Relaxed structures: Ti2GeN

In Ti2GeN, one Ge atom in 7 was replaced by Si or Ga. All runs used one cell of 28 atoms, in which the atoms and the lattice relaxed.

Si substituting for Ge in Ti2GeN (R-3m), 1 in 7, relaxed in r2SCAN:
{"group": "R-3", "cell": {"a": 8.007, "c": 19.496}, "sites": [["Ge", "18f", 0.0544, 0.8032, 0.6663], ["N", "3b", 0, 0, 0.5], ["N", "18f", 0.0478, 0.8094, 0.1673], ["Si", "3a", 0, 0, 0], ["Ti", "6c", 0, 0, 0.2267], ["Ti", "18f", 0.0473, 0.8111, 0.8906], ["Ti", "18f", 0.0474, 0.8101, 0.4417]]}

Si substituting for Ge in Ti2GeN (R-3m), 1 in 7, relaxed in PBEsol:
{"group": "R-3", "cell": {"a": 7.933, "c": 19.462}, "sites": [["Ge", "18f", 0.0525, 0.2466, 0.6665], ["N", "3b", 0, 0, 0.5], ["N", "18f", 0.0476, 0.2383, 0.167], ["Si", "3a", 0, 0, 0], ["Ti", "6c", 0, 0, 0.2257], ["Ti", "18f", 0.0474, 0.2366, 0.8909], ["Ti", "18f", 0.0477, 0.2378, 0.442]]}

Si substituting for Ge in Ti2GeN (R-3m), 1 in 7, relaxed in r2SCAN+SOC:
{"group": "R-3", "cell": {"a": 8.007, "c": 19.497}, "sites": [["Ge", "18f", 0.0544, 0.8034, 0.6663], ["N", "3b", 0, 0, 0.5], ["N", "18f", 0.0478, 0.8094, 0.1673], ["Si", "3a", 0, 0, 0], ["Ti", "6c", 0, 0, 0.2267], ["Ti", "18f", 0.0473, 0.8111, 0.8906], ["Ti", "18f", 0.0474, 0.8101, 0.4417]]}

Si substituting for Ge in Ti2GeN (R-3m), 1 in 7, relaxed in HSE06:
{"group": "R-3", "cell": {"a": 7.942, "c": 19.551}, "sites": [["Ge", "18f", 0.0537, 0.2496, 0.6664], ["N", "3b", 0, 0, 0.5], ["N", "18f", 0.0478, 0.2384, 0.1671], ["Si", "3a", 0, 0, 0], ["Ti", "6c", 0, 0, 0.2257], ["Ti", "18f", 0.0473, 0.2374, 0.4423], ["Ti", "18f", 0.0475, 0.2368, 0.8904]]}

Ga substituting for Ge in Ti2GeN (R-3m), 1 in 7, relaxed in r2SCAN:
{"group": "R-3", "cell": {"a": 8.009, "c": 19.571}, "sites": [["Ga", "3a", 0, 0, 0], ["Ge", "18f", 0.0513, 0.8053, 0.6665], ["N", "3b", 0, 0, 0.5], ["N", "18f", 0.0482, 0.8098, 0.1672], ["Ti", "6c", 0, 0, 0.2261], ["Ti", "18f", 0.0466, 0.8094, 0.4416], ["Ti", "18f", 0.0472, 0.81, 0.8903]]}

Ga substituting for Ge in Ti2GeN (R-3m), 1 in 7, relaxed in PBEsol:
{"group": "R-3", "cell": {"a": 7.935, "c": 19.528}, "sites": [["Ga", "3a", 0, 0, 0], ["Ge", "18f", 0.0502, 0.2429, 0.6666], ["N", "3b", 0, 0, 0.5], ["N", "18f", 0.0481, 0.2383, 0.167], ["Ti", "6c", 0, 0, 0.2253], ["Ti", "18f", 0.0469, 0.2375, 0.4419], ["Ti", "18f", 0.0474, 0.2377, 0.8905]]}

Ga substituting for Ge in Ti2GeN (R-3m), 1 in 7, relaxed in r2SCAN+SOC:
{"group": "R-3", "cell": {"a": 8.009, "c": 19.568}, "sites": [["Ga", "3a", 0, 0, 0], ["Ge", "18f", 0.0514, 0.2463, 0.6665], ["N", "3b", 0, 0, 0.5], ["N", "18f", 0.0482, 0.2384, 0.1672], ["Ti", "6c", 0, 0, 0.2261], ["Ti", "18f", 0.0466, 0.2371, 0.4416], ["Ti", "18f", 0.0473, 0.2373, 0.8903]]}

Ga substituting for Ge in Ti2GeN (R-3m), 1 in 7, relaxed in HSE06:
{"group": "R-3", "cell": {"a": 7.943, "c": 19.627}, "sites": [["Ga", "3a", 0, 0, 0], ["Ge", "18f", 0.0508, 0.8067, 0.6665], ["N", "3b", 0, 0, 0.5], ["N", "18f", 0.048, 0.8097, 0.167], ["Ti", "6c", 0, 0, 0.2253], ["Ti", "18f", 0.0469, 0.8094, 0.442], ["Ti", "18f", 0.0471, 0.8096, 0.8901]]}
